Ag3SbCo2O6 (C2/m)

Ag3SbCo2O6 was built from Na3SbCo2O6 (C2/m) by replacing Na by Ag.

How was it computed?
Structure relaxed by PBEsol in a DFT program. Relaxed separately: the machine-learned potential SevenNet-0 and the hybrid HSE03.

Computing times, on virtual CPUs of a shared Intel Xeon server
Method | k-points | One run
PBEsol | 7×7×6 | 3.1 min on 2 CPUs
HSE03 | 7×7×6 | 6.5 min on 16 CPUs
HSE06 | 7×7×6 | 8.3 min on 16 CPUs
SevenNet-0 | n/a | under 1 s on 1 CPU
PBEsol+DMFT (w2dynamics) | 8×8×6 | not given
One run is the wall time to compute the 12-atom cell from scratch, at fixed geometry with those k-points, plus any analysis of its bands, orbitals and charges, which differs between methods. DMFT's k-points and times are for primitive cells, which can have fewer atoms, and one run covers its bands and all the iterations of its loop.

An atom moved by 0.8 Å as the cell relaxed, so its bonds may not be those that it was built with. The cell's proportions changed by 87% as it relaxed. PBEsol often misses the gap of magnetic compounds like this one. HSE03 is the screened hybrid HSE with about the range that was first printed for it, which is shorter than HSE06's. Bulk Ag3SbCo2O6 was computed with parallel spins. At its relaxed geometry under PBEsol, the lower of two antiparallel starts ends within 15 meV per magnetic atom, so the true order is left open.

Where are the atoms?
The crystal is monoclinic, C2/m (No. 12), with a = 5.281 Å, b = 9.127 Å, c = 6.528 Å, β = 105.7°. Its sites are O 4i (0.118, 0, 0.333), 8j (0.107, 0.337, 0.333); Ag 2a (0, 0, 0), 4g (0, 0.336, 0); Co 4h (0, 0.166, 1/2); Sb 2d (0, 1/2, 1/2).

What is known of its stability?
At 0 K, PBEsol finds no imaginary vibration at the zone centre.

What does the calculation predict?
Property | PBEsol | SevenNet-0 | HSE03
Formation energy (eV/atom) | −0.710 | n/a | n/a
Spin moment per atom (μB) | 0.51 | n/a | 0.50
Volume per atom (Å³) | 12.62 | 13.57 | 13.17
Bulk modulus (GPa) | n/a | 99 | n/a

It has no band gap in PBEsol, and the states at the Fermi level are mainly Co d. The hybrid HSE06 in a DFT program disagrees on the formation energy, giving −1.042 eV/atom. Dynamical mean-field theory (PBEsol+DMFT in w2dynamics; U = 8.1 eV and J = 0.88 eV on Co d; a static U of 8 eV on O p and 2 eV on Sb p) describes the paramagnet at 600 K. Such results depend on U and J, and a gap is typically 0.6 eV off. The paramagnet is an insulator, whose states are 49% Co d just below the gap and 0% just above. It has a gap of about 1.1 eV and unscreened d moments of up to 2.9 μB.